Relaxed structures: MoFe2Pt3

Films of MoFe2Pt3 with (110) faces were cut to different thicknesses. Each has the bulk's composition, and bare surfaces. The in-plane lattice was held at the bulk's, and all atoms relaxed.

The (110) surface of MoFe2Pt3 (P4/mmm), 3.8 Å film, spin-polarized, relaxed in PBEsol:
12
Lattice="11.4451 0 0 0 3.8203 0 0 0 14.9102" pbc="T T F"
Pt 2.004 0 6.526
Pt 5.723 0 6.513
Pt 9.441 0 6.526
Fe 3.885 1.91 6.628
Fe 7.56 1.91 6.628
Mo 0 1.91 6.659
Mo 0 0 8.251
Fe 3.885 0 8.282
Fe 7.56 0 8.282
Pt 2.004 1.91 8.384
Pt 5.723 1.91 8.397
Pt 9.441 1.91 8.384

The (110) surface of MoFe2Pt3 (P4/mmm), 3.8 Å film, spin-polarized, relaxed in r2SCAN:
12
Lattice="11.5728 0 0 0 3.8533 0 0 0 14.9102" pbc="T T F"
Pt 2.049 0 6.524
Pt 5.786 0 6.502
Pt 9.524 0 6.524
Fe 3.941 1.927 6.574
Fe 7.631 1.927 6.574
Mo 0 1.927 6.672
Mo 0 0 8.238
Fe 3.941 0 8.336
Fe 7.631 0 8.336
Pt 2.049 1.927 8.386
Pt 5.786 1.927 8.408
Pt 9.524 1.927 8.386

The (110) surface of MoFe2Pt3 (P4/mmm), 5.7 Å film, spin-polarized, relaxed in PBEsol:
18
Lattice="11.4451 0 0 0 3.8203 0 0 0 16.8204" pbc="T T F"
Pt 1.96 0 6.524
Pt 9.485 0 6.524
Pt 5.723 0 6.557
Mo 0 1.91 6.565
Fe 3.874 1.91 6.585
Fe 7.571 1.91 6.585
Mo 0 0 8.41
Fe 3.852 0 8.41
Fe 7.593 0 8.41
Pt 1.948 1.91 8.41
Pt 5.723 1.91 8.41
Pt 9.497 1.91 8.41
Fe 3.874 1.91 10.235
Fe 7.571 1.91 10.235
Pt 1.96 0 10.297
Pt 5.723 0 10.264
Pt 9.485 0 10.297
Mo 0 1.91 10.255

The (110) surface of MoFe2Pt3 (P4/mmm), 5.7 Å film, spin-polarized, relaxed in r2SCAN:
18
Lattice="11.5728 0 0 0 3.8533 0 0 0 16.8204" pbc="T T F"
Pt 2.005 0 6.513
Pt 5.786 0 6.532
Pt 9.567 0 6.513
Fe 3.914 1.927 6.546
Fe 7.659 1.927 6.546
Mo 0 1.927 6.556
Mo 0 0 8.41
Fe 3.899 0 8.41
Fe 7.674 0 8.41
Pt 1.957 1.927 8.41
Pt 5.786 1.927 8.41
Pt 9.616 1.927 8.41
Pt 2.005 0 10.307
Pt 5.786 0 10.288
Pt 9.567 0 10.307
Mo 0 1.927 10.264
Fe 3.914 1.927 10.274
Fe 7.659 1.927 10.274

The (110) surface of MoFe2Pt3 (P4/mmm), 7.6 Å film, spin-polarized, relaxed in PBEsol:
24
Lattice="11.4451 0 0 0 3.8203 0 0 0 18.7306" pbc="T T F"
Pt 2.032 0 6.539
Pt 9.413 0 6.539
Pt 5.723 0 6.557
Mo 0 1.91 6.557
Fe 3.887 1.91 6.611
Fe 7.558 1.91 6.611
Mo 0 0 8.241
Fe 3.859 0 8.393
Fe 7.586 0 8.393
Pt 1.966 1.91 8.417
Pt 5.723 1.91 8.425
Pt 9.479 1.91 8.417
Pt 1.966 0 10.314
Pt 5.723 0 10.305
Pt 9.479 0 10.314
Fe 3.859 1.91 10.337
Fe 7.586 1.91 10.337
Mo 0 1.91 10.49
Fe 3.887 0 12.12
Fe 7.558 0 12.12
Mo 0 0 12.173
Pt 2.032 1.91 12.192
Pt 5.723 1.91 12.173
Pt 9.413 1.91 12.192
